Relaxed structures: GaAlP2

In GaAlP2, every P atom was replaced by N, As or Sb. Each began in the structure of GaAlP2, and the atoms and the lattice relaxed within its symmetry.

GaAlAs2 (P-4m2), held on the lattice of GaAlP2, relaxed in LDA (VASP):
{"group": "P-4m2", "cell": {"a": 3.834, "c": 5.418}, "sites": [["Al", "1c", 0.5, 0.5, 0.5], ["As", "2g", 0, 0.5, 0.2494], ["Ga", "1a", 0, 0, 0]]}
